Relaxed structures: V4TiC5

Hydrostatic pressure was applied to V4TiC5. The atoms and the lattice relaxed at each pressure.

V4TiC5 (R-3m), at 1.5 GPa, relaxed in r2SCAN:
{"group": "R-3m", "cell": {"a": 2.95, "c": 36.136}, "sites": [["C", "3b", 0, 0, 0.5], ["C", "6c", 0, 0, 0.1011], ["C", "6c", 0, 0, 0.2981], ["Ti", "3a", 0, 0, 0], ["V", "6c", 0, 0, 0.2004], ["V", "6c", 0, 0, 0.4019]]}

V4TiC5 (R-3m), at 1.5 GPa, relaxed in PBEsol:
{"group": "R-3m", "cell": {"a": 2.929, "c": 35.907}, "sites": [["C", "3b", 0, 0, 0.5], ["C", "6c", 0, 0, 0.1011], ["C", "6c", 0, 0, 0.2981], ["Ti", "3a", 0, 0, 0], ["V", "6c", 0, 0, 0.2003], ["V", "6c", 0, 0, 0.4019]]}

V4TiC5 (R-3m), at 1.5 GPa, relaxed in HSE06:
{"group": "R-3m", "cell": {"a": 2.929, "c": 35.797}, "sites": [["C", "3b", 0, 0, 0.5], ["C", "6c", 0, 0, 0.1012], ["C", "6c", 0, 0, 0.298], ["Ti", "3a", 0, 0, 0], ["V", "6c", 0, 0, 0.2007], ["V", "6c", 0, 0, 0.4022]]}

V4TiC5 (R-3m), at 3 GPa, relaxed in r2SCAN:
{"group": "R-3m", "cell": {"a": 2.946, "c": 36.08}, "sites": [["C", "3b", 0, 0, 0.5], ["C", "6c", 0, 0, 0.1011], ["C", "6c", 0, 0, 0.2981], ["Ti", "3a", 0, 0, 0], ["V", "6c", 0, 0, 0.2004], ["V", "6c", 0, 0, 0.4019]]}

V4TiC5 (R-3m), at 3 GPa, relaxed in PBEsol:
{"group": "R-3m", "cell": {"a": 2.925, "c": 35.853}, "sites": [["C", "3b", 0, 0, 0.5], ["C", "6c", 0, 0, 0.1011], ["C", "6c", 0, 0, 0.2981], ["Ti", "3a", 0, 0, 0], ["V", "6c", 0, 0, 0.2003], ["V", "6c", 0, 0, 0.4019]]}

V4TiC5 (R-3m), at 3 GPa, relaxed in HSE06:
{"group": "R-3m", "cell": {"a": 2.925, "c": 35.745}, "sites": [["C", "3b", 0, 0, 0.5], ["C", "6c", 0, 0, 0.1012], ["C", "6c", 0, 0, 0.298], ["Ti", "3a", 0, 0, 0], ["V", "6c", 0, 0, 0.2007], ["V", "6c", 0, 0, 0.4022]]}

V4TiC5 (R-3m), at 6 GPa, relaxed in r2SCAN:
{"group": "R-3m", "cell": {"a": 2.937, "c": 35.968}, "sites": [["C", "3b", 0, 0, 0.5], ["C", "6c", 0, 0, 0.1011], ["C", "6c", 0, 0, 0.2981], ["Ti", "3a", 0, 0, 0], ["V", "6c", 0, 0, 0.2004], ["V", "6c", 0, 0, 0.4019]]}

V4TiC5 (R-3m), at 6 GPa, relaxed in PBEsol:
{"group": "R-3m", "cell": {"a": 2.916, "c": 35.748}, "sites": [["C", "3b", 0, 0, 0.5], ["C", "6c", 0, 0, 0.1011], ["C", "6c", 0, 0, 0.2981], ["Ti", "3a", 0, 0, 0], ["V", "6c", 0, 0, 0.2003], ["V", "6c", 0, 0, 0.4019]]}

V4TiC5 (R-3m), at 6 GPa, relaxed in HSE06:
{"group": "R-3m", "cell": {"a": 2.917, "c": 35.642}, "sites": [["C", "3b", 0, 0, 0.5], ["C", "6c", 0, 0, 0.1012], ["C", "6c", 0, 0, 0.298], ["Ti", "3a", 0, 0, 0], ["V", "6c", 0, 0, 0.2006], ["V", "6c", 0, 0, 0.4022]]}
